Relaxed structures: PtSn2

In PtSn2, one Pt atom in 8 was replaced by Ca or Er. All runs used one cell of 24 atoms, in which the atoms and the lattice relaxed.

PtSn2 (Fm-3m), relaxed in SOGGA (VASP):
{"group": "Fm-3m", "cell": {"a": 6.425}, "sites": [["Pt", "4a", 0, 0, 0], ["Sn", "8c", 0.25, 0.25, 0.25]]}

PtSn2 (Fm-3m), relaxed in r2SCAN+D3(BJ)-ATM (our DFT code):
{"group": "Fm-3m", "cell": {"a": 6.459}, "sites": [["Pt", "4a", 0, 0, 0], ["Sn", "8c", 0.25, 0.25, 0.25]]}

Ca substituting for Pt in PtSn2 (Fm-3m), 1 in 8, relaxed in r2SCAN (our DFT code):
{"group": "Fm-3m", "cell": {"a": 13.15}, "sites": [["Ca", "4a", 0, 0, 0], ["Pt", "4b", 0, 0, 0.5], ["Pt", "24d", 0, 0.25, 0.25], ["Sn", "32f", 0.1242, 0.1242, 0.3758], ["Sn", "32f", 0.1319, 0.1319, 0.1319]]}

Ca substituting for Pt in PtSn2 (Fm-3m), 1 in 8, relaxed in PBEsol (our DFT code):
{"group": "Fm-3m", "cell": {"a": 13.084}, "sites": [["Ca", "4a", 0, 0, 0], ["Pt", "4b", 0, 0, 0.5], ["Pt", "24d", 0, 0.25, 0.25], ["Sn", "32f", 0.1243, 0.1243, 0.3757], ["Sn", "32f", 0.1316, 0.1316, 0.1316]]}

Ca substituting for Pt in PtSn2 (Fm-3m), 1 in 8, relaxed in SOGGA (VASP):
{"group": "Fm-3m", "cell": {"a": 13.022}, "sites": [["Ca", "4a", 0, 0, 0], ["Pt", "4b", 0, 0, 0.5], ["Pt", "24d", 0, 0.25, 0.25], ["Sn", "32f", 0.1242, 0.1242, 0.3758], ["Sn", "32f", 0.1316, 0.1316, 0.1316]]}

Ca substituting for Pt in PtSn2 (Fm-3m), 1 in 8, relaxed in r2SCAN+D3(BJ)-ATM (our DFT code):
{"group": "Fm-3m", "cell": {"a": 13.094}, "sites": [["Ca", "4a", 0, 0, 0], ["Pt", "4b", 0, 0, 0.5], ["Pt", "24d", 0, 0.25, 0.25], ["Sn", "32f", 0.1243, 0.1243, 0.3757], ["Sn", "32f", 0.1315, 0.1315, 0.1315]]}

Ca substituting for Pt in PtSn2 (Fm-3m), 1 in 8, relaxed in HSE06 (our DFT code):
{"group": "Fm-3m", "cell": {"a": 13.126}, "sites": [["Ca", "4a", 0, 0, 0], ["Pt", "4b", 0, 0, 0.5], ["Pt", "24d", 0, 0.25, 0.25], ["Sn", "32f", 0.1242, 0.1242, 0.3758], ["Sn", "32f", 0.132, 0.132, 0.132]]}

Ca substituting for Pt in PtSn2 (Fm-3m), 1 in 8, relaxed in HISS (our DFT code):
{"group": "Fm-3m", "cell": {"a": 13.067}, "sites": [["Ca", "4a", 0, 0, 0], ["Pt", "4b", 0, 0, 0.5], ["Pt", "24d", 0, 0.25, 0.25], ["Sn", "32f", 0.1243, 0.1243, 0.3757], ["Sn", "32f", 0.132, 0.132, 0.132]]}
